Relaxed structures: Zr2RuFeSe2

The amount of As in Zr2RuFeSe2 was varied, by putting it in place of one Se atom (next to 3 Fe, 1 Ru and 6 Zr) in cells of 24 and 12 atoms. In each cell the atoms and the lattice relaxed.

As substituting for Se (next to 3 Fe, 1 Ru and 6 Zr) in Zr2RuFeSe2 (R3m), 12.5% As, relaxed in PBE (VASP):
{"group": "R3m", "cell": {"a": 8.444, "c": 20.814}, "sites": [["As", "3a", 0, 0, 0.9975], ["Fe", "3a", 0, 0, 0.6253], ["Fe", "9b", 0.1672, 0.3345, 0.9582], ["Ru", "3a", 0, 0, 0.1244], ["Ru", "9b", 0.1671, 0.3343, 0.4575], ["Se", "3a", 0, 0, 0.5054], ["Se", "9b", 0.0003, 0.5002, 0.9964], ["Se", "9b", 0.167, 0.334, 0.8386], ["Zr", "3a", 0, 0, 0.2527], ["Zr", "3a", 0, 0, 0.7462], ["Zr", "9b", 0.0014, 0.5007, 0.7456], ["Zr", "9b", 0.168, 0.3361, 0.5865]]}

As substituting for Se (next to 3 Fe, 1 Ru and 6 Zr) in Zr2RuFeSe2 (R3m), 25% As, relaxed in PBE (VASP):
12
Lattice="2.1122 -3.6584 0 -2.1122 -3.6584 0 0 -2.4389 -13.8759" pbc="T T T"
Ru 0 -7.317 -13.009
Zr 0 -4.878 -12.013
As 0 -7.317 -10.351
Fe 0 -4.878 -9.513
Zr 0 -2.439 -8.764
Se 0 -4.878 -7.052
Ru 0 -2.439 -6.044
Zr 0 -7.317 -5.138
Se 0 -2.439 -3.399
Fe 0 -7.317 -2.614
Zr 0 -4.878 -1.79
Se 0 -7.317 -0.1
